Relaxed structures: In6Se5S

One point defect at a time was put into In6Se5S: Se vacancy (site 1 of 5); Se vacancy (site 3 of 5). The perfect cell has 36 atoms. Its lattice was held, and the atoms relaxed.

A neutral Se vacancy (site 1 of 5) in In6Se5S (Cm), 36-atom cell, relaxed in PBE+D3(BJ):
35
Lattice="8.3479 -6.0191 0.0301 8.3479 6.0191 0.0301 1.3942 6.0191 10.3202" pbc="T T T"
In 8.334 -2 0.056
In 8.334 2 0.056
S 4.018 -2.005 0.611
S 12.428 0 0.62
S 4.018 2.005 0.611
Se 7.22 -4.078 1.267
Se 7.22 4.078 1.267
Se 7.164 0 1.356
In 11.583 0 3.025
In 3.199 2.002 3.021
In 11.547 4.017 3.051
In 8.814 0 3.441
In 17.131 2.005 3.487
In 8.783 4.014 3.457
Se 4.638 0 4.01
Se 12.998 2.016 4.032
Se 4.65 4.003 4.002
Se 7.67 6.019 4.792
Se 7.773 -1.966 4.885
Se 7.773 1.966 4.885
In 3.763 4.068 6.527
In 12.025 6.019 6.528
In 12.11 1.951 6.557
In 9.26 6.019 6.917
In 9.325 -1.691 7.088
In 9.325 1.691 7.088
Se 5.124 1.989 7.516
Se 13.472 4.03 7.546
Se 5.297 6.019 7.504
Se 8.218 3.895 8.207
Se 8.218 8.143 8.207
In 4.179 6.019 9.918
In 9.68 0 10.033
In 12.502 4.028 10.023
In 12.502 8.011 10.023

A neutral Se vacancy (site 3 of 5) in In6Se5S (Cm), 36-atom cell, relaxed in PBE+D3(BJ):
35
Lattice="8.3479 -6.0191 0.0301 8.3479 6.0191 0.0301 1.3942 6.0191 10.3202" pbc="T T T"
In 8.338 2.005 0.056
In 8.338 6.02 0.056
S 4.035 -2.006 0.619
S 12.394 0.004 0.645
S 4.046 2.002 0.615
Se 7.171 4.013 1.339
Se 7.278 -3.968 1.435
Se 7.278 -0.045 1.435
In 3.266 2.064 3.048
In 11.527 4.013 3.049
In 11.614 -0.058 3.078
In 8.762 4.013 3.462
In 8.833 -3.696 3.635
In 8.833 -0.316 3.635
Se 4.635 -0.016 4.012
Se 12.982 2.022 4.042
Se 4.808 4.013 4.005
Se 7.739 1.887 4.77
Se 7.739 6.138 4.77
In 3.706 4.013 6.437
In 12.04 2.024 6.537
In 12.04 6.001 6.537
In 9.214 -2.006 6.58
In 9.278 2.017 6.921
In 9.278 6.009 6.921
Se 5.104 2.008 7.499
Se 13.526 4.013 7.493
Se 5.104 6.018 7.499
Se 8.201 -0.059 8.164
Se 8.134 4.013 8.248
Se 8.201 8.084 8.164
In 12.546 4.013 9.975
In 4.16 6.018 9.984
In 12.508 8.027 10.014
In 9.765 4.013 10.344
